Trigonal PtPdNi2 from first principles

The starting structure is that of Ni (Fm-3m), with 1/4 of the Ni replaced by Pd and 1/4 of the Ni replaced by Pt in one ordered arrangement.

How was it computed?
We optimised the atoms and lattice with plane-wave PBE in VASP, keeping the symmetry. For comparison we relaxed it with the machine-learned potential PET-OMat-S.

Computing times, on virtual CPUs of a shared server
Method | k-points | One run
PBE (VASP) | 15×15×15 | 2.7 min on 4 CPUs
PET-OMat-S | n/a | under 1 s on 1 CPU
One run is the wall time to compute the 4-atom cell from scratch, at fixed geometry with those k-points, plus any analysis of its bands, orbitals and charges, which differs between methods.

The density of states is a broadened average over interpolated bands, and can be 20% or more from the value at the Fermi level itself. The Fermi velocity is from interpolated bands, which at times puts it 10 to 20% too low. Bulk PtPdNi2 was computed with parallel spins. At its relaxed geometry under PBE, one antiparallel start ends about 75 meV per magnetic atom higher, and no other order was tried.

Where are the atoms?
data_PtPdNi2
_symmetry_space_group_name_H-M 'R3m'
_symmetry_Int_Tables_number 160
_cell_length_a 2.696
_cell_length_b 2.696
_cell_length_c 25.665
_cell_angle_alpha 90
_cell_angle_beta 90
_cell_angle_gamma 120
loop_
_atom_site_label
_atom_site_fract_x
_atom_site_fract_y
_atom_site_fract_z
Ni1 0 0 0.5048
Ni2 0 0 0.2449
Pd1 0 0 0.7555
Pt1 0 0 0.9948

What is known of its stability?
At 0 K, PET-OMat-S finds no imaginary vibration in a supercell of 64 atoms.

What does the calculation predict?
Formation energy (eV/atom): PBE gives 0.016, PET-OMat-S gives 0.013
Spin moment per atom (μB): PBE gives 0.50
Volume per atom (Å³): PBE gives 13.46, PET-OMat-S gives 13.37
Bulk modulus (GPa): PET-OMat-S gives 198
Density of states at E_F (states/eV per atom): PBE gives 1.52
Mean Fermi velocity (10⁵ m/s): PBE gives 2.8

It has no band gap in PBE, and the states at the Fermi level are mainly Ni d.